Computed properties of Li4Mg4Bi3As (P-43m)

Li4Mg4Bi3As was built from LiMgAs (F-43m) by replacing 75% of the As by Bi in an ordered pattern.

PBEsol: plane-wave DFT (VASP), gave the structure
G0W0@r2SCAN: many-body GW (VASP), at the PBEsol geometry
PET-OMAD-S: machine-learned potential, relaxed for itself

Computing times, on virtual CPUs of a shared AMD EPYC server
Method | k-points | One run
PBEsol (VASP) | 4×4×4 | 61 s on 1 CPU
DD-r2SCANH (VASP) | 2×2×2 | 2.3 min on 2 CPUs
G0W0@r2SCAN (VASP) | 2×2×2 | 11 min on 16 CPUs
evGW0@r2SCAN (VASP) | 2×2×2 | 8.9 min on 16 CPUs
PET-OMAD-S | n/a | under 1 s on 1 CPU
One run is the wall time to compute the 12-atom cell from scratch, at fixed geometry with those k-points, plus any analysis of its bands, orbitals and charges, which differs between methods. One run of DD-r2SCANH (VASP) leaves out the run for its permittivity.

The G0W0@r2SCAN gap is rough, as its basis and k-mesh aren't fully converged. Spin-orbit coupling is left out of the properties listed below, though the crystal holds Bi.

The crystal is cubic (P-43m). Its primitive cell in POSCAR format:
Li4Mg4Bi3As
1.0
0 0 6.5977
6.5977 0 0
0 6.5977 0
Li Mg Bi As
4 4 3 1
Direct
0.0048 0.9952 0.0048
0.0048 0.5048 0.4952
0.4952 0.9952 0.4952
0.4952 0.5048 0.0048
0.489 0.511 0.489
0.489 0.989 0.011
0.011 0.511 0.011
0.011 0.989 0.489
0.75 0.75 0.75
0.75 0.25 0.25
0.25 0.25 0.75
0.25 0.75 0.25

Property | Method and value
Band gap (eV) | PBEsol gives 0.51, G0W0@r2SCAN gives 1.40
Formation energy (eV/atom) | PBEsol gives −0.493, PET-OMAD-S gives −0.499
Volume per atom (Å³) | PBEsol gives 23.93, PET-OMAD-S gives 23.96
Bulk modulus (GPa) | PBEsol gives 37, PET-OMAD-S gives 35

In PBEsol the gap is direct in this ordered cell; the valence edge is mainly Bi p; the conduction edge is mainly Bi s, Mg s and As s. The self-consistent evGW0@r2SCAN in the program VASP gives a band gap of 1.39 eV.

At 0 K, PBEsol finds no imaginary vibration at the zone centre. Its PBEsol energy of mixing from LiMgAs and LiMgBi in the F-43m structure is +19 meV/atom.